Computed properties of Hf2Zr3NbN6 (P-6m2)

This crystal was derived from Hf2Ta3NbN6 (P-6m2; itself made from HfN by substitution) by replacing Ta by Zr.

Method
Our DFT code relaxed the cell in r2SCAN, with our DFT code's soft PAW datasets, plane waves to 500 eV, Gaussian smearing of 0.1 eV. A copy was also relaxed with PBEsol (our DFT code).

Computing times, on virtual CPUs of a shared Intel Xeon server
Method | k-points | One run
r2SCAN (our DFT code) | 12×12×2 | 3.3 min on 1 CPU
PBEsol (our DFT code) | 12×12×2 | 2 min on 1 CPU
OFR2 (VASP) | 12×12×2 | not given
r2SCAN+rVV10 (VASP) | 12×12×2 | not given
HSE06 (our DFT code) | 11×11×2 | 1.8 min on 6 CPUs
PBEsol+DMFT (w2dynamics) | 14×14×2 | not given
One run is the wall time to compute the 12-atom cell from scratch, at fixed geometry with those k-points, plus any analysis of its bands, orbitals and charges, which differs between methods. DMFT's k-points and times are for primitive cells, which can have fewer atoms, and one run covers its bands and all the iterations of its loop.

The resistivity is only the part that phonons cause in a perfect, ordered crystal, by the Boltzmann equation with harmonic phonons and no thermal expansion. In tests, half of 74 compounds measured 1.1 to 2 times r2SCAN's value, or 1.2 to 2.1 times PBEsol's, in part from their defects. A quarter measured more, carbides often several times as much, and a few about a third less than was computed. Spin-orbit coupling is left out, and can matter with Hf: in tests with Ta, W, Re, Ir and Pt, leaving it out put the resistivity 4 to 36% low. The mean over directions is the inverse of the mean conductivity, and is near a polycrystal's value.

Structure
The crystal is hexagonal (P-6m2). Its primitive cell in POSCAR format:
Hf2Zr3NbN6
1.0
3.1328 0 0
-1.5664 2.7131 0
0 0 16.4603
N Nb Hf Zr
6 1 2 3
Direct
0 0 0.9154
0 0 0.0846
0 0 0.2532
0 0 0.4196
0 0 0.5804
0 0 0.7468
0.6667 0.3333 0.5
0.3333 0.6667 0.3329
0.3333 0.6667 0.6671
0.6667 0.3333 0.1682
0.3333 0.6667 0
0.6667 0.3333 0.8318

Stability
At 0 K, r2SCAN finds no imaginary vibration in a supercell of 600 atoms.

Properties
Property | r2SCAN | PBEsol
Formation energy (eV/atom) | −1.765 | −1.760
Volume per atom (Å³) | 11.66 | 11.42
Resistivity from phonons at 300 K (mean over directions), in μΩ cm | 47.5 | 32.4
Bulk modulus (GPa) | n/a | 280

It has no band gap in r2SCAN, and the states at the Fermi level are mainly Zr d and Hf d. It has none in HSE06 either. Dynamical mean-field theory (PBEsol+DMFT in w2dynamics; U = 3.1 eV and J = 0.48 eV on Nb d; a static U of 6 eV on N p) describes the paramagnet at 600 K. Such results depend on U and J, and some true Mott insulators stay metals. The paramagnet is a Fermi liquid. It has a mass enhancement of 1.0 and no large unscreened d moment.